MoCTe (Cmc21)

The starting structure is that of WP2 (Cmc2_1), with P replaced by equal parts of C and Te and W replaced by Mo in one ordered arrangement.

PBE+D3(BJ): plane-wave DFT (GPAW), gave the structure

Computing times, on virtual CPUs of a shared server
Method | k-points | One run
PBE+D3(BJ) (GPAW) | 12×12×7 | 2.4 min on 6 CPUs
r2SCAN (GPAW) | 12×12×7 | 6.6 min on 8 CPUs
One run is the wall time to compute the 6-atom cell from scratch, at fixed geometry with those k-points, plus any analysis of its bands, orbitals and charges, which differs between methods.

A machine-learned potential finds that this structure, once disturbed, distorts and gains at least 176 meV per atom. The density of states is a broadened average over interpolated bands, and can be 20% or more from the value at the Fermi level itself. The formation energy's elemental references include diamond-cubic C.

The crystal is orthorhombic (Cmc21). Its primitive cell in POSCAR format:
MoCTe
1.0
1.4789 -7.0116 0
1.4789 7.0116 0
0 0 4.7664
C Mo Te
2 2 2
Direct
0.0485 0.9515 0.3666
0.9515 0.0485 0.8666
0.4497 0.5503 0.5346
0.5503 0.4497 0.0346
0.8304 0.1696 0.1818
0.1696 0.8304 0.6818

Property | PBE+D3(BJ)
Formation energy (eV/atom) | 0.483
Volume per atom (Å³) | 16.48
Density of states at E_F (states/eV per atom) | 0.53

It has no band gap in PBE+D3(BJ), and the states at the Fermi level are mainly Mo d.

In PBE+D3(BJ) it is unstable against its elements.